Relaxed structures: HfTi2Pt4Sb4

In HfTi2Pt4Sb4, every Pt atom was replaced by Ni or Pd. Each began in the structure of HfTi2Pt4Sb4, and the atoms and the lattice relaxed within its symmetry.

HfTi2Pt4Sb4 (Ama2), relaxed in PBEsol (VASP):
{"group": "Ama2", "cell": {"a": 8.794, "b": 8.797, "c": 12.217}, "sites": [["Hf", "4a", 0, 0, 0], ["Pt", "4b", 0.25, 0.0189, 0.8778], ["Pt", "4b", 0.25, 0.4819, 0.8808], ["Pt", "8c", 0.0186, 0.2475, 0.6205], ["Sb", "4a", 0, 0, 0.252], ["Sb", "4a", 0, 0, 0.7482], ["Sb", "4b", 0.25, 0.2479, 0.4813], ["Sb", "4b", 0.25, 0.2532, 0.0186], ["Ti", "4a", 0, 0, 0.5003], ["Ti", "4b", 0.25, 0.2501, 0.7499]]}

HfTi2Ni4Sb4 (Ama2), relaxed in PBEsol (VASP):
{"group": "Ama2", "cell": {"a": 8.339, "b": 8.343, "c": 11.659}, "sites": [["Hf", "4a", 0, 0, 0.9999], ["Ni", "4b", 0.25, 0.0145, 0.8759], ["Ni", "4b", 0.25, 0.4855, 0.8794], ["Ni", "8c", 0.0145, 0.2471, 0.6221], ["Sb", "4a", 0, 0, 0.2527], ["Sb", "4a", 0, 0, 0.7476], ["Sb", "4b", 0.25, 0.2461, 0.4853], ["Sb", "4b", 0.25, 0.2544, 0.0147], ["Ti", "4a", 0, 0, 0.5004], ["Ti", "4b", 0.25, 0.2493, 0.7499]]}

HfTi2Ni4Sb4 (Ama2), relaxed in r2SCAN (VASP):
{"group": "Ama2", "cell": {"a": 8.39, "b": 8.393, "c": 11.729}, "sites": [["Hf", "4a", 0, 0, 0.9999], ["Ni", "4b", 0.25, 0.0147, 0.8761], ["Ni", "4b", 0.25, 0.4858, 0.8796], ["Ni", "8c", 0.0145, 0.2468, 0.6219], ["Sb", "4a", 0, 0, 0.2524], ["Sb", "4a", 0, 0, 0.7478], ["Sb", "4b", 0.25, 0.2465, 0.486], ["Sb", "4b", 0.25, 0.2541, 0.014], ["Ti", "4a", 0, 0, 0.5005], ["Ti", "4b", 0.25, 0.2491, 0.7499]]}

HfTi2Pd4Sb4 (Ama2), relaxed in PBEsol (VASP):
{"group": "Ama2", "cell": {"a": 8.747, "b": 8.748, "c": 12.179}, "sites": [["Hf", "4a", 0, 0, 0.9999], ["Pd", "4b", 0.25, 0.0143, 0.8764], ["Pd", "4b", 0.25, 0.4856, 0.8793], ["Pd", "8c", 0.0144, 0.2482, 0.622], ["Sb", "4a", 0, 0, 0.2521], ["Sb", "4a", 0, 0, 0.748], ["Sb", "4b", 0.25, 0.2474, 0.4862], ["Sb", "4b", 0.25, 0.253, 0.0138], ["Ti", "4a", 0, 0, 0.5004], ["Ti", "4b", 0.25, 0.2499, 0.7499]]}

HfTi2Pd4Sb4 (Ama2), relaxed in r2SCAN (VASP):
{"group": "Ama2", "cell": {"a": 8.811, "b": 8.812, "c": 12.26}, "sites": [["Hf", "4a", 0, 0, 0.9998], ["Pd", "4b", 0.25, 0.0146, 0.8766], ["Pd", "4b", 0.25, 0.4854, 0.8796], ["Pd", "8c", 0.0146, 0.2481, 0.6217], ["Sb", "4a", 0, 0, 0.2519], ["Sb", "4a", 0, 0, 0.7483], ["Sb", "4b", 0.25, 0.2477, 0.4865], ["Sb", "4b", 0.25, 0.2525, 0.0134], ["Ti", "4a", 0, 0, 0.5005], ["Ti", "4b", 0.25, 0.2497, 0.75]]}

HfTi2Ni4Sb4 (Ama2), held on the lattice of HfTi2Pt4Sb4, relaxed in HSE06 (VASP):
{"group": "Ama2", "cell": {"a": 8.802, "b": 8.801, "c": 12.231}, "sites": [["Hf", "4a", 0, 0, 0.9996], ["Ni", "4b", 0.25, 0.0173, 0.8778], ["Ni", "4b", 0.25, 0.4855, 0.8822], ["Ni", "8c", 0.0158, 0.2455, 0.6196], ["Sb", "4a", 0, 0, 0.2526], ["Sb", "4a", 0, 0, 0.7479], ["Sb", "4b", 0.25, 0.2469, 0.4919], ["Sb", "4b", 0.25, 0.2535, 0.008], ["Ti", "4a", 0, 0, 0.5011], ["Ti", "4b", 0.25, 0.2478, 0.7498]]}

HfTi2Ni4Sb4 (Ama2), held on the lattice of HfTi2Pt4Sb4, relaxed in PBEsol (VASP):
{"group": "Ama2", "cell": {"a": 8.794, "b": 8.797, "c": 12.218}, "sites": [["Hf", "4a", 0, 0, 0.9998], ["Ni", "4b", 0.25, 0.018, 0.8789], ["Ni", "4b", 0.25, 0.4842, 0.882], ["Ni", "8c", 0.0168, 0.2469, 0.6192], ["Sb", "4a", 0, 0, 0.2525], ["Sb", "4a", 0, 0, 0.7478], ["Sb", "4b", 0.25, 0.2468, 0.4903], ["Sb", "4b", 0.25, 0.2536, 0.0096], ["Ti", "4a", 0, 0, 0.5007], ["Ti", "4b", 0.25, 0.2489, 0.7499]]}

HfTi2Ni4Sb4 (Ama2), held on the lattice of HfTi2Pt4Sb4, relaxed in r2SCAN (VASP):
{"group": "Ama2", "cell": {"a": 8.846, "b": 8.848, "c": 12.281}, "sites": [["Hf", "4a", 0, 0, 0.9997], ["Ni", "4b", 0.25, 0.0182, 0.8791], ["Ni", "4b", 0.25, 0.4839, 0.8824], ["Ni", "8c", 0.017, 0.2465, 0.6189], ["Sb", "4a", 0, 0, 0.2522], ["Sb", "4a", 0, 0, 0.7481], ["Sb", "4b", 0.25, 0.2472, 0.491], ["Sb", "4b", 0.25, 0.2531, 0.0089], ["Ti", "4a", 0, 0, 0.5008], ["Ti", "4b", 0.25, 0.2485, 0.7499]]}
